Relaxed structures: HfPt3Se5Te3

In HfPt3Se5Te3, every Hf atom was replaced by Zr or Mo. Each began in the structure of HfPt3Se5Te3, and the atoms and the lattice relaxed within its symmetry.

HfPt3Se5Te3 (P3m1), relaxed in rev-vdW-DF2 (VASP):
{"group": "P3m1", "cell": {"a": 3.849, "c": 21.763}, "sites": [["Hf", "1a", 0, 0, 0.2514], ["Pt", "1a", 0, 0, 0.5198], ["Pt", "1a", 0, 0, 0.7436], ["Pt", "1a", 0, 0, 0.9831], ["Se", "1b", "1/3", "2/3", 0.0415], ["Se", "1b", "1/3", "2/3", 0.5775], ["Se", "1c", "2/3", "1/3", 0.4619], ["Se", "1c", "2/3", "1/3", 0.6834], ["Se", "1c", "2/3", "1/3", 0.9256], ["Te", "1b", "1/3", "2/3", 0.3348], ["Te", "1b", "1/3", "2/3", 0.8095], ["Te", "1c", "2/3", "1/3", 0.1679]]}

ZrPt3Se5Te3 (P3m1), relaxed in r2SCAN+rVV10 (VASP):
{"group": "P3m1", "cell": {"a": 3.827, "c": 22.334}, "sites": [["Pt", "1a", 0, 0, 0.5196], ["Pt", "1a", 0, 0, 0.7426], ["Pt", "1a", 0, 0, 0.9842], ["Se", "1b", "1/3", "2/3", 0.0407], ["Se", "1b", "1/3", "2/3", 0.5753], ["Se", "1c", "2/3", "1/3", 0.4633], ["Se", "1c", "2/3", "1/3", 0.6844], ["Se", "1c", "2/3", "1/3", 0.9284], ["Te", "1b", "1/3", "2/3", 0.3345], ["Te", "1b", "1/3", "2/3", 0.8064], ["Te", "1c", "2/3", "1/3", 0.1689], ["Zr", "1a", 0, 0, 0.2517]]}

ZrPt3Se5Te3 (P3m1), relaxed in rev-vdW-DF2 (VASP):
{"group": "P3m1", "cell": {"a": 3.849, "c": 21.72}, "sites": [["Pt", "1a", 0, 0, 0.5193], ["Pt", "1a", 0, 0, 0.7437], ["Pt", "1a", 0, 0, 0.9837], ["Se", "1b", "1/3", "2/3", 0.0422], ["Se", "1b", "1/3", "2/3", 0.577], ["Se", "1c", "2/3", "1/3", 0.4613], ["Se", "1c", "2/3", "1/3", 0.6834], ["Se", "1c", "2/3", "1/3", 0.926], ["Te", "1b", "1/3", "2/3", 0.3365], ["Te", "1b", "1/3", "2/3", 0.8097], ["Te", "1c", "2/3", "1/3", 0.1659], ["Zr", "1a", 0, 0, 0.2513]]}

MoPt3Se5Te3 (P3m1), unstable to distortion according to a learned potential, relaxed in rev-vdW-DF2 (VASP):
{"group": "P3m1", "cell": {"a": 3.783, "c": 21.721}, "sites": [["Mo", "1a", 0, 0, 0.2519], ["Pt", "1a", 0, 0, 0.5131], ["Pt", "1a", 0, 0, 0.742], ["Pt", "1a", 0, 0, 0.9906], ["Se", "1b", "1/3", "2/3", 0.0506], ["Se", "1b", "1/3", "2/3", 0.5728], ["Se", "1c", "2/3", "1/3", 0.4535], ["Se", "1c", "2/3", "1/3", 0.6803], ["Se", "1c", "2/3", "1/3", 0.9309], ["Te", "1b", "1/3", "2/3", 0.3306], ["Te", "1b", "1/3", "2/3", 0.8104], ["Te", "1c", "2/3", "1/3", 0.1733]]}
